Relaxed structures: PtCu

In PtCu, every Pt atom was replaced by Al or Ni. Each began in the structure of PtCu, and the atoms and the lattice relaxed within its symmetry.

AlCu (R-3m), relaxed in AM05 (SIESTA):
{"group": "R-3m", "cell": {"a": 2.733, "c": 12.303}, "sites": [["Al", "3b", 0, 0, 0.5], ["Cu", "3a", 0, 0, 0]]}

NiCu (R-3m), spin-polarized, relaxed in LDA (VASP):
{"group": "R-3m", "cell": {"a": 2.445, "c": 12.076}, "sites": [["Cu", "3a", 0, 0, 0], ["Ni", "3b", 0, 0, 0.5]]}

AlCu (R-3m), held on the lattice of PtCu, relaxed in LDA (VASP):
{"group": "R-3m", "cell": {"a": 2.685, "c": 12.63}, "sites": [["Al", "3b", 0, 0, 0.5], ["Cu", "3a", 0, 0, 0]]}
